Relaxed structures: SnGe

A uniaxial stress strained SnGe along [0001]. Positive strain is tensile. The atoms and the rest of the lattice relaxed, so that the only stress is the imposed one.

SnGe (P-6m2), relaxed in LDA (VASP):
{"group": "P-6m2", "cell": {"a": 4.285, "c": 7.073}, "sites": [["Ge", "2g", 0, 0, 0.3255], ["Sn", "2h", "1/3", "2/3", 0.1992]]}

SnGe (P-6m2), relaxed in optPBE-vdW (VASP):
{"group": "P-6m2", "cell": {"a": 4.392, "c": 7.255}, "sites": [["Ge", "2g", 0, 0, 0.3259], ["Sn", "2h", "1/3", "2/3", 0.1995]]}

SnGe (P-6m2), -1% uniaxial strain along [0001], relaxed in r2SCAN (VASP):
{"group": "P-6m2", "cell": {"a": 4.322, "c": 7.066}, "sites": [["Ge", "2g", 0, 0, 0.3253], ["Sn", "2h", "1/3", "2/3", 0.2002]]}

SnGe (P-6m2), -1% uniaxial strain along [0001], relaxed in PBEsol (Quantum ESPRESSO):
{"group": "P-6m2", "cell": {"a": 4.311, "c": 7.031}, "sites": [["Ge", "2g", 0, 0, 0.3248], ["Sn", "2h", "1/3", "2/3", 0.2002]]}

SnGe (P-6m2), -1% uniaxial strain along [0001], relaxed in LDA (VASP):
{"group": "P-6m2", "cell": {"a": 4.293, "c": 7.002}, "sites": [["Ge", "2g", 0, 0, 0.3245], ["Sn", "2h", "1/3", "2/3", 0.2]]}

SnGe (P-6m2), -1% uniaxial strain along [0001], relaxed in optPBE-vdW (VASP):
{"group": "P-6m2", "cell": {"a": 4.398, "c": 7.182}, "sites": [["Ge", "2g", 0, 0, 0.325], ["Sn", "2h", "1/3", "2/3", 0.2001]]}

SnGe (P-6m2), -2% uniaxial strain along [0001], relaxed in r2SCAN (VASP):
{"group": "P-6m2", "cell": {"a": 4.329, "c": 6.995}, "sites": [["Ge", "2g", 0, 0, 0.3243], ["Sn", "2h", "1/3", "2/3", 0.2009]]}

SnGe (P-6m2), -2% uniaxial strain along [0001], relaxed in PBEsol (Quantum ESPRESSO):
{"group": "P-6m2", "cell": {"a": 4.319, "c": 6.96}, "sites": [["Ge", "2g", 0, 0, 0.3237], ["Sn", "2h", "1/3", "2/3", 0.201]]}

SnGe (P-6m2), -2% uniaxial strain along [0001], relaxed in LDA (VASP):
{"group": "P-6m2", "cell": {"a": 4.301, "c": 6.932}, "sites": [["Ge", "2g", 0, 0, 0.3235], ["Sn", "2h", "1/3", "2/3", 0.2008]]}

SnGe (P-6m2), -2% uniaxial strain along [0001], relaxed in optPBE-vdW (VASP):
{"group": "P-6m2", "cell": {"a": 4.404, "c": 7.11}, "sites": [["Ge", "2g", 0, 0, 0.3241], ["Sn", "2h", "1/3", "2/3", 0.2008]]}

SnGe (P-6m2), -3% uniaxial strain along [0001], relaxed in r2SCAN (VASP):
{"group": "P-6m2", "cell": {"a": 4.336, "c": 6.923}, "sites": [["Ge", "2g", 0, 0, 0.3233], ["Sn", "2h", "1/3", "2/3", 0.2017]]}

SnGe (P-6m2), -3% uniaxial strain along [0001], relaxed in PBEsol (Quantum ESPRESSO):
{"group": "P-6m2", "cell": {"a": 4.327, "c": 6.889}, "sites": [["Ge", "2g", 0, 0, 0.3226], ["Sn", "2h", "1/3", "2/3", 0.2019]]}

SnGe (P-6m2), -3% uniaxial strain along [0001], relaxed in LDA (VASP):
{"group": "P-6m2", "cell": {"a": 4.309, "c": 6.861}, "sites": [["Ge", "2g", 0, 0, 0.3224], ["Sn", "2h", "1/3", "2/3", 0.2017]]}

SnGe (P-6m2), -3% uniaxial strain along [0001], relaxed in optPBE-vdW (VASP):
{"group": "P-6m2", "cell": {"a": 4.411, "c": 7.037}, "sites": [["Ge", "2g", 0, 0, 0.3231], ["Sn", "2h", "1/3", "2/3", 0.2016]]}

SnGe (P-6m2), -3% uniaxial strain along [0001], other dimensions held, relaxed in r2SCAN (VASP):
{"group": "P-6m2", "cell": {"a": 4.315, "c": 6.923}, "sites": [["Ge", "2g", 0, 0, 0.3236], ["Sn", "2h", "1/3", "2/3", 0.2013]]}

SnGe (P-6m2), -3% uniaxial strain along [0001], other dimensions held, relaxed in PBEsol (Quantum ESPRESSO):
{"group": "P-6m2", "cell": {"a": 4.304, "c": 6.889}, "sites": [["Ge", "2g", 0, 0, 0.323], ["Sn", "2h", "1/3", "2/3", 0.2014]]}

SnGe (P-6m2), -3% uniaxial strain along [0001], other dimensions held, relaxed in LDA (VASP):
{"group": "P-6m2", "cell": {"a": 4.285, "c": 6.861}, "sites": [["Ge", "2g", 0, 0, 0.3228], ["Sn", "2h", "1/3", "2/3", 0.2013]]}

SnGe (P-6m2), -3% uniaxial strain along [0001], other dimensions held, relaxed in optPBE-vdW (VASP):
{"group": "P-6m2", "cell": {"a": 4.392, "c": 7.037}, "sites": [["Ge", "2g", 0, 0, 0.3234], ["Sn", "2h", "1/3", "2/3", 0.2013]]}
